Relaxed structures: SrO2

In SrO2, every Sr atom was replaced by Ca or Ba. Each began in the structure of SrO2, and the atoms and the lattice relaxed within its symmetry.

SrO2 (C2/c), relaxed in r2SCAN:
{"group": "C2/c", "cell": {"a": 7.241, "b": 3.81, "c": 7.446, "beta": 118.91}, "sites": [["O", "8f", 0.2346, 0.1641, 0.0819], ["Sr", "4e", 0, 0.1623, 0.25]]}

SrO2 (C2/c), relaxed in r2SCAN+rVV10:
{"group": "C2/c", "cell": {"a": 7.278, "b": 3.738, "c": 7.364, "beta": 119.05}, "sites": [["O", "8f", 0.102, 0.0753, 0.5806], ["Sr", "4e", 0, 0.4273, 0.25]]}

CaO2 (C2/c), relaxed in r2SCAN:
{"group": "C2/c", "cell": {"a": 6.768, "b": 3.636, "c": 6.996, "beta": 118.16}, "sites": [["Ca", "4e", 0, 0.1422, 0.25], ["O", "8f", 0.2434, 0.1434, 0.0878]]}

CaO2 (C2/c), relaxed in PBEsol:
{"group": "C2/c", "cell": {"a": 6.736, "b": 3.622, "c": 6.928, "beta": 117.97}, "sites": [["Ca", "4e", 0, 0.1427, 0.25], ["O", "8f", 0.2441, 0.1424, 0.0882]]}

CaO2 (C2/c), relaxed in r2SCAN+rVV10:
{"group": "C2/c", "cell": {"a": 6.756, "b": 3.616, "c": 6.972, "beta": 118.3}, "sites": [["Ca", "4e", 0, 0.1442, 0.25], ["O", "8f", 0.2427, 0.1443, 0.0882]]}

BaO2 (C2/m), relaxed in r2SCAN:
{"group": "C2/m", "cell": {"a": 7.845, "b": 3.81, "c": 3.81, "beta": 119.05}, "sites": [["Ba", "2c", 0, 0, 0.5], ["O", "4i", 0.1079, 0.5, 0.1078]]}

BaO2 (C2/m), relaxed in PBEsol:
{"group": "C2/m", "cell": {"a": 7.737, "b": 3.773, "c": 3.773, "beta": 119.19}, "sites": [["Ba", "2b", 0, 0.5, 0], ["O", "4i", 0.1088, 0, 0.6089]]}

BaO2 (C2/m), held on the lattice of SrO2, relaxed in r2SCAN:
{"group": "C2/m", "cell": {"a": 7.239, "b": 3.811, "c": 3.734, "beta": 119.21}, "sites": [["Ba", "2c", 0, 0, 0.5], ["O", "4i", 0.1144, 0.5, 0.1101]]}

BaO2 (C2/m), held on the lattice of SrO2, relaxed in PBEsol:
{"group": "C2/m", "cell": {"a": 7.156, "b": 3.814, "c": 3.726, "beta": 119.59}, "sites": [["Ba", "2c", 0, 0, 0.5], ["O", "4i", 0.1155, 0.5, 0.1121]]}
